Relaxed structures: TiWO5

In TiWO5, every Ti atom was replaced by V, Zr or Sn. Each began in the structure of TiWO5, and the atoms and the lattice relaxed within its symmetry.

TiWO5 (I4mm), unstable to distortion according to a learned potential, relaxed in SCAN (VASP):
{"group": "I4mm", "cell": {"a": 5.134, "c": 9.187}, "sites": [["O", "2a", 0, 0, 0.0024], ["O", "8c", 0.247, 0.247, 0.2504], ["Ti", "2a", 0, 0, 0.7981], ["W", "2a", 0, 0, 0.198]]}

VWO5 (I4mm), unstable to distortion according to a learned potential, relaxed in SCAN (VASP):
{"group": "I4mm", "cell": {"a": 5.081, "c": 8.926}, "sites": [["O", "2a", 0, 0, 0.9978], ["O", "8c", 0.2483, 0.2483, 0.7514], ["V", "2a", 0, 0, 0.7966], ["W", "2a", 0, 0, 0.2002]]}

ZrWO5 (I4mm), unstable to distortion according to a learned potential, relaxed in SCAN (VASP):
{"group": "I4mm", "cell": {"a": 5.301, "c": 9.684}, "sites": [["O", "2a", 0, 0, 0.0105], ["O", "8c", 0.239, 0.239, 0.2477], ["W", "2a", 0, 0, 0.1968], ["Zr", "2a", 0, 0, 0.8019]]}

SnWO5 (I4mm), unstable to distortion according to a learned potential, relaxed in SCAN (VASP):
{"group": "I4mm", "cell": {"a": 5.277, "c": 9.266}, "sites": [["O", "2a", 0, 0, 0.0085], ["O", "8c", 0.2411, 0.2411, 0.2493], ["Sn", "2a", 0, 0, 0.793], ["W", "2a", 0, 0, 0.2012]]}

SnWO5 (I4mm), held on the lattice of TiWO5, relaxed in SCAN (VASP):
{"group": "I4mm", "cell": {"a": 5.134, "c": 9.189}, "sites": [["O", "2a", 0, 0, 0.0064], ["O", "8c", 0.2421, 0.2421, 0.25], ["Sn", "2a", 0, 0, 0.7949], ["W", "2a", 0, 0, 0.1989]]}
